Relaxed structures: Cu2Ga2Se3Te

The amount of Hg in Cu2Ga2Se3Te was varied, by putting it in place of one Ga atom in cells of 32 and 16 atoms. In each cell the atoms and the lattice relaxed.

Cu2Ga2Se3Te (C2), relaxed in r2SCAN+D4:
{"group": "C2", "cell": {"a": 12.592, "b": 5.683, "c": 5.698, "beta": 116.42}, "sites": [["Cu", "4c", 0.1317, 0.9995, 0.8688], ["Ga", "4c", 0.1282, 0.5231, 0.388], ["Se", "2b", 0, 0.7701, 0.5], ["Se", "4c", 0.2498, 0.2638, 0.7516], ["Te", "2a", 0, 0.25, 0]]}

Hg substituting for Ga in Cu2Ga2Se3Te (C2), 12.5% Hg, relaxed in r2SCAN:
32
Lattice="2.56 5.7247 -5.1292 -2.557 5.7005 5.1037 12.7842 0.0034 0.0857" pbc="T T T"
Cu 13.396 5.728 -4.405
Se 5.14 4.356 -3.8
Hg 9.618 5.881 -3.056
Se 14.041 4.378 -2.509
Se 7.499 7.369 -2.535
Ga 12.171 8.734 -1.966
Ga 12.135 2.962 -1.878
Ga 5.707 5.883 -1.938
Se 3.865 1.525 -1.261
Se 3.746 7.195 -1.264
Se 10.287 4.278 -1.068
Cu 1.928 5.711 -0.718
Cu 8.382 8.566 -0.653
Cu 8.428 2.849 -0.63
Te 6.331 9.938 -0.054
Te 0.087 1.391 -0.005
Te 6.401 4.282 0.021
Te 12.74 7.166 0.055
Cu 4.329 2.918 0.677
Cu 4.354 8.532 0.666
Cu 10.79 5.701 0.805
Se 2.508 4.399 1.226
Se 9.12 1.587 1.281
Se 8.95 7.213 1.316
Ga 0.646 2.98 1.988
Ga 7.04 5.832 2.023
Ga 0.65 8.689 1.97
Se -1.225 4.417 2.611
Se 5.118 7.239 2.581
Ga 3.195 5.81 3.125
Se 7.661 4.35 3.891
Cu -0.444 5.697 4.491

Hg substituting for Ga in Cu2Ga2Se3Te (C2), 12.5% Hg, relaxed in PBEsol:
32
Lattice="2.5419 5.6857 -5.089 -2.5368 5.6584 5.0611 12.7233 0.0055 0.1024" pbc="T T T"
Cu 13.326 5.686 -4.362
Se 5.128 4.326 -3.788
Hg 9.567 5.842 -3.024
Se 13.97 4.376 -2.477
Se 7.477 7.339 -2.507
Ga 12.071 2.951 -1.851
Ga 5.686 5.844 -1.917
Ga 12.107 8.671 -1.938
Se 3.834 1.515 -1.221
Se 3.72 7.142 -1.23
Se 10.216 4.262 -1.035
Cu 1.922 5.669 -0.713
Cu 8.384 2.826 -0.62
Cu 8.358 8.505 -0.631
Te 0.084 1.366 -0.008
Te 6.372 4.231 0.028
Te 6.307 9.848 -0.041
Te 12.678 7.095 0.072
Cu 4.307 2.9 0.679
Cu 4.334 8.464 0.666
Cu 10.735 5.66 0.82
Se 2.51 4.37 1.199
Se 9.077 1.564 1.261
Se 8.923 7.163 1.295
Ga 0.647 2.96 1.975
Ga 7.01 5.793 2.015
Ga 0.652 8.629 1.955
Se -1.219 4.406 2.591
Se 5.098 7.213 2.566
Ga 3.186 5.77 3.109
Se 7.618 4.317 3.894
Cu -0.433 5.654 4.456

Hg substituting for Ga in Cu2Ga2Se3Te (C2), 12.5% Hg, relaxed in r2SCAN+D4:
32
Lattice="2.5486 5.698 -5.1057 -2.5453 5.6729 5.0794 12.7316 0.0036 0.0878" pbc="T T T"
Cu 13.341 5.698 -4.385
Se 5.12 4.335 -3.782
Hg 9.577 5.857 -3.038
Se 13.982 4.359 -2.497
Se 7.467 7.338 -2.524
Ga 12.12 8.695 -1.956
Ga 12.085 2.948 -1.868
Ga 5.683 5.855 -1.927
Se 3.85 1.519 -1.254
Se 3.729 7.161 -1.257
Se 10.244 4.259 -1.059
Cu 1.919 5.684 -0.716
Cu 8.392 2.833 -0.629
Cu 8.353 8.524 -0.648
Te 6.307 9.889 -0.052
Te 0.088 1.382 -0.006
Te 6.375 4.259 0.021
Te 12.686 7.13 0.056
Cu 4.308 2.906 0.671
Cu 4.334 8.49 0.663
Cu 10.744 5.675 0.807
Se 2.497 4.38 1.218
Se 9.084 1.578 1.275
Se 8.914 7.179 1.309
Ga 0.644 2.965 1.979
Ga 7.012 5.805 2.014
Ga 0.647 8.648 1.96
Se -1.218 4.398 2.601
Se 5.097 7.206 2.568
Ga 3.183 5.782 3.111
Se 7.629 4.329 3.875
Cu -0.436 5.669 4.472

Hg substituting for Ga in Cu2Ga2Se3Te (C2), 25% Hg, relaxed in r2SCAN:
16
Lattice="-6.4473 -2.8768 -0.0458 -3.8743 2.889 -5.2008 2.5523 -5.696 -5.0874" pbc="T T T"
Se -2.721 -4.019 -7.694
Ga -4.537 -5.516 -7.178
Se -6.52 -4.205 -6.473
Cu -1.846 -2.855 -5.826
Te -3.905 -7.135 -5.18
Te -3.892 -1.507 -5.239
Cu -5.893 -2.873 -4.526
Cu 0.507 -5.667 -4.415
Se -7.582 -1.248 -3.988
Se -1.342 -4.192 -3.875
Ga -3.255 -5.597 -3.159
Hg -3.176 0.163 -3.157
Se -5.196 -4.199 -2.595
Ga -0.671 -2.773 -1.949
Se -2.537 -1.45 -1.159
Cu -4.412 -2.875 -0.709

Hg substituting for Ga in Cu2Ga2Se3Te (C2), 25% Hg, relaxed in PBEsol:
16
Lattice="-6.4171 -2.8571 -0.0523 -3.8616 2.869 -5.1687 2.5293 -5.6445 -5.0384" pbc="T T T"
Se -2.711 -3.968 -7.636
Ga -4.525 -5.473 -7.124
Se -6.506 -4.171 -6.407
Cu -1.836 -2.827 -5.777
Te -3.88 -1.505 -5.198
Te -3.9 -7.1 -5.137
Cu -5.871 -2.857 -4.498
Cu 0.491 -5.614 -4.368
Se -7.551 -1.25 -3.992
Se -1.332 -4.153 -3.861
Ga -3.245 -5.549 -3.132
Hg -3.16 0.165 -3.135
Se -5.178 -4.138 -2.582
Ga -0.673 -2.741 -1.93
Se -2.551 -1.427 -1.138
Cu -4.396 -2.858 -0.712

Hg substituting for Ga in Cu2Ga2Se3Te (C2), 25% Hg, relaxed in r2SCAN+D4:
16
Lattice="-6.421 -2.864 -0.0463 -3.859 2.876 -5.1781 2.54 -5.6679 -5.0622" pbc="T T T"
Se -2.712 -3.995 -7.658
Ga -4.52 -5.489 -7.145
Se -6.495 -4.185 -6.443
Cu -1.835 -2.842 -5.796
Te -3.891 -7.103 -5.157
Te -3.876 -1.502 -5.212
Cu -5.871 -2.863 -4.506
Cu 0.501 -5.635 -4.395
Se -7.551 -1.242 -3.974
Se -1.338 -4.171 -3.856
Ga -3.243 -5.571 -3.144
Hg -3.162 0.166 -3.14
Se -5.177 -4.179 -2.585
Ga -0.668 -2.761 -1.938
Se -2.529 -1.444 -1.152
Cu -4.396 -2.865 -0.709

Hg substituting for Ga in Cu2Ga2Se3Te (C2), 25% Hg, relaxed in HSE06:
16
Lattice="-6.4328 -2.8858 -0.0325 -3.855 2.8983 -5.2138 2.5762 -5.7558 -5.1504" pbc="T T T"
Se -2.666 -4.095 -7.749
Ga -4.497 -5.567 -7.238
Se -6.461 -4.236 -6.534
Cu -1.813 -2.887 -5.865
Cu -8.252 0.016 -5.915
Te -3.861 -1.514 -5.272
Te -3.867 -7.166 -5.224
Cu 0.53 -5.722 -4.465
Cu -5.872 -2.902 -4.539
Se -7.566 -1.259 -3.967
Se -1.33 -4.229 -3.881
Ga -3.236 -5.64 -3.191
Hg -3.178 0.143 -3.189
Se -5.169 -4.251 -2.6
Ga -0.666 -2.798 -1.969
Se -2.51 -1.448 -1.185
